Sc6ZnSe2 (P-62m)

This crystal was built from Sc6ZnTe2 (P-62m) by replacing Te by Se.

How was it computed?
VASP relaxed the cell in r2SCAN, with PBE PAW potentials (Sc_sv, Zn, Se), a 450 eV cutoff, Gaussian smearing of 0.1 eV. A copy was also relaxed with PBEsol (VASP) and the machine-learned potential PET-OMat-S.

Computing times, on virtual CPUs of a shared Intel Xeon server
Method | k-points | One run
r2SCAN (VASP) | 5×5×9 | 5.7 min on 2 CPUs
PBEsol (VASP) | 5×5×9 | 2.5 min on 1 CPU
OFR2 (VASP) | 5×5×9 | 3.1 min on 2 CPUs
PET-OMat-S | n/a | under 1 s on 1 CPU
One run is the wall time to compute the 9-atom cell from scratch, at fixed geometry with those k-points, plus any analysis of its bands, orbitals and charges, which differs between methods.

The density of states is a broadened average over interpolated bands, and can be 20% or more from the value at the Fermi level itself.

Where are the atoms?
{"space_group": "P-62m (No. 189)", "abc_angstrom": [7.512, 7.512, 3.738], "angles": [90, 90, 120], "sites": [["Sc", "3f", 0, 0.5983, 0], ["Sc", "3g", 0, 0.2586, 0.5], ["Zn", "1a", 0, 0, 0], ["Se", "2d", 0.3333, 0.6667, 0.5]]}

What does the calculation predict?
Formation energy (eV/atom): r2SCAN gives −0.825, PBEsol gives −0.785, PET-OMat-S gives −0.729
Volume per atom (Å³): r2SCAN gives 20.30, PBEsol gives 19.54, PET-OMat-S gives 20.51
Bulk modulus (GPa): PET-OMat-S gives 73
Density of states at E_F (states/eV per atom): r2SCAN gives 1.17, PBEsol gives 1.29

It has no band gap in r2SCAN, and the states at the Fermi level are mainly Sc d.

What is known of its stability?
At 0 K, PET-OMat-S finds no imaginary vibration in a supercell of 18 atoms.